Relaxed structures: CrNiAs2Se6

Hydrostatic pressure was applied to CrNiAs2Se6. The atoms and the lattice relaxed at each pressure.

CrNiAs2Se6 (C2), spin-polarized, unstable to distortion according to a learned potential, relaxed in rev-vdW-DF2 (VASP):
{"group": "C2", "cell": {"a": 6.462, "b": 11.188, "c": 6.421, "beta": 108.86}, "sites": [["As", "4c", 0.0685, 0, 0.2095], ["Cr", "2a", 0, 0.6676, 0], ["Ni", "2a", 0, 0.3324, 0], ["Se", "4c", 0.1795, 0.4972, 0.2392], ["Se", "4c", 0.2206, 0.3028, 0.7632], ["Se", "4c", 0.2284, 0.7, 0.7603]]}

CrNiAs2Se6 (C2), at 2 GPa, spin-polarized, relaxed in rev-vdW-DF2 (VASP):
{"group": "C2", "cell": {"a": 6.429, "b": 11.115, "c": 6.192, "beta": 109.15}, "sites": [["As", "4c", 0.0705, 0.0001, 0.2177], ["Cr", "2a", 0, 0.6681, 0], ["Ni", "2a", 0, 0.3316, 0], ["Se", "4c", 0.1786, 0.4973, 0.2457], ["Se", "4c", 0.2187, 0.3022, 0.7554], ["Se", "4c", 0.2251, 0.7005, 0.7511]]}

CrNiAs2Se6 (C2), at 4 GPa, spin-polarized, relaxed in rev-vdW-DF2 (VASP):
{"group": "C2", "cell": {"a": 6.39, "b": 11.027, "c": 6.071, "beta": 109.17}, "sites": [["As", "4c", 0.0708, 0.0002, 0.2216], ["Cr", "2a", 0, 0.6683, 0], ["Ni", "2a", 0, 0.3312, 0], ["Se", "4c", 0.1771, 0.4973, 0.2496], ["Se", "4c", 0.2177, 0.3019, 0.7509], ["Se", "4c", 0.2234, 0.7008, 0.746]]}

CrNiAs2Se6 (C2), at 8 GPa, spin-polarized, relaxed in rev-vdW-DF2 (VASP):
{"group": "C2", "cell": {"a": 6.323, "b": 10.845, "c": 5.92, "beta": 109.06}, "sites": [["As", "4c", 0.0694, 0.0002, 0.226], ["Cr", "2a", 0, 0.6687, 0], ["Ni", "2a", 0, 0.3306, 0], ["Se", "4c", 0.1734, 0.4974, 0.2553], ["Se", "4c", 0.2163, 0.3017, 0.745], ["Se", "4c", 0.2212, 0.7011, 0.7398]]}
